Relaxed structures: AgInSbS4

In AgInSbS4, a fraction x of the Ag atoms was replaced by Cu. Every composition used one cell of 14 atoms with 2 of these sites, and the atoms and the lattice relaxed.

AgInSbS4 (Imma), relaxed in PBEsol (our DFT code):
{"group": "Imma", "cell": {"a": 7.541, "b": 7.636, "c": 10.985}, "sites": [["Ag", "4e", 0, 0.25, 0.6195], ["In", "4a", 0, 0, 0], ["S", "8h", 0, 0.0051, 0.2423], ["S", "8i", 0.2348, 0.25, 0.0105], ["Sb", "4c", 0.25, 0.25, 0.25]]}

AgInSbS4 (Imma), relaxed in BEEF-vdW (VASP):
{"group": "Imma", "cell": {"a": 7.74, "b": 7.802, "c": 11.248}, "sites": [["Ag", "4e", 0, 0.25, 0.6183], ["In", "4a", 0, 0, 0], ["S", "8h", 0, 0.0097, 0.2412], ["S", "8i", 0.2317, 0.25, 0.0126], ["Sb", "4c", 0.25, 0.25, 0.25]]}

AgInSbS4 (Imma), relaxed in r2SCAN+D3(BJ) (our DFT code):
{"group": "Imma", "cell": {"a": 7.569, "b": 7.646, "c": 11.038}, "sites": [["Ag", "4e", 0, 0.25, 0.6193], ["In", "4a", 0, 0, 0], ["S", "8h", 0, 0.0067, 0.2414], ["S", "8i", 0.2339, 0.25, 0.0118], ["Sb", "4c", 0.25, 0.25, 0.25]]}

AgInSbS4 (Imma), relaxed in HSE06 (our DFT code):
{"group": "Imma", "cell": {"a": 7.596, "b": 7.698, "c": 11.089}, "sites": [["Ag", "4e", 0, 0.25, 0.619], ["In", "4a", 0, 0, 0], ["S", "8h", 0, 0.01, 0.2406], ["S", "8i", 0.2318, 0.25, 0.0132], ["Sb", "4c", 0.25, 0.25, 0.25]]}

CuAgIn2Sb2S8 (Imm2), relaxed in PBEsol (our DFT code):
{"group": "Imm2", "cell": {"a": 7.431, "b": 7.551, "c": 10.83}, "sites": [["Ag", "2a", 0, 0, 0.6211], ["Cu", "2b", 0, 0.5, 0.3786], ["In", "4d", 0, 0.2478, 0.0018], ["S", "4c", 0.2355, 0.5, 0.9891], ["S", "4c", 0.2467, 0, 0.0028], ["S", "4d", 0, 0.2581, 0.7571], ["S", "4d", 0, 0.2611, 0.2489], ["Sb", "4c", 0.2485, 0, 0.2505]]}

CuAgIn2Sb2S8 (Imm2), relaxed in BEEF-vdW (VASP):
{"group": "Imm2", "cell": {"a": 7.613, "b": 7.71, "c": 11.091}, "sites": [["Ag", "2a", 0, 0, 0.6198], ["Cu", "2b", 0, 0.5, 0.3777], ["In", "4d", 0, 0.2476, 0.0019], ["S", "4c", 0.2327, 0.5, 0.9871], ["S", "4c", 0.2438, 0, 0.0048], ["S", "4d", 0, 0.2574, 0.2477], ["S", "4d", 0, 0.262, 0.7583], ["Sb", "4c", 0.2498, 0, 0.2515]]}

CuAgIn2Sb2S8 (Imm2), relaxed in r2SCAN+D3(BJ) (our DFT code):
{"group": "Imm2", "cell": {"a": 7.451, "b": 7.565, "c": 10.868}, "sites": [["Ag", "2a", 0, 0, 0.6214], ["Cu", "2b", 0, 0.5, 0.378], ["In", "4d", 0, 0.2477, 0.0021], ["S", "4c", 0.2349, 0.5, 0.988], ["S", "4c", 0.2458, 0, 0.0034], ["S", "4d", 0, 0.2602, 0.7578], ["S", "4d", 0, 0.2606, 0.2481], ["Sb", "4c", 0.2489, 0, 0.251]]}

CuAgIn2Sb2S8 (Imm2), relaxed in HSE06 (our DFT code):
{"group": "Imm2", "cell": {"a": 7.485, "b": 7.605, "c": 10.942}, "sites": [["Ag", "2a", 0, 0, 0.6204], ["Cu", "2b", 0, 0.5, 0.3797], ["In", "4d", 0, 0.248, 0.002], ["S", "4c", 0.2329, 0.5, 0.9867], ["S", "4c", 0.2424, 0, 0.0067], ["S", "4d", 0, 0.2561, 0.2457], ["S", "4d", 0, 0.2633, 0.758], ["Sb", "4c", 0.2485, 0, 0.2509]]}

CuInSbS4 (Imma), relaxed in PBEsol (our DFT code):
{"group": "Imma", "cell": {"a": 7.345, "b": 7.45, "c": 10.648}, "sites": [["Cu", "4e", 0, 0.25, 0.6205], ["In", "4a", 0, 0, 0], ["S", "8h", 0, 0.0074, 0.7503], ["S", "8i", 0.2468, 0.25, 0.0031], ["Sb", "4c", 0.25, 0.25, 0.25]]}

CuInSbS4 (Imma), relaxed in BEEF-vdW (VASP):
{"group": "Imma", "cell": {"a": 7.511, "b": 7.605, "c": 10.891}, "sites": [["Cu", "4e", 0, 0.25, 0.6206], ["In", "4a", 0, 0, 0], ["S", "8h", 0, 0.0039, 0.7515], ["S", "8i", 0.2444, 0.25, 0.0049], ["Sb", "4c", 0.25, 0.25, 0.25]]}

CuInSbS4 (Imma), relaxed in r2SCAN+D3(BJ) (our DFT code):
{"group": "Imma", "cell": {"a": 7.363, "b": 7.46, "c": 10.669}, "sites": [["Cu", "4e", 0, 0.25, 0.6207], ["In", "4a", 0, 0, 0], ["S", "8h", 0, 0.0063, 0.7508], ["S", "8i", 0.2462, 0.25, 0.0037], ["Sb", "4c", 0.25, 0.25, 0.25]]}

CuInSbS4 (Imma), relaxed in HSE06 (our DFT code):
{"group": "Imma", "cell": {"a": 7.393, "b": 7.504, "c": 10.761}, "sites": [["Cu", "4e", 0, 0.25, 0.6191], ["In", "4a", 0, 0, 0], ["S", "8h", 0, 0.0021, 0.7526], ["S", "8i", 0.2431, 0.25, 0.0064], ["Sb", "4c", 0.25, 0.25, 0.25]]}
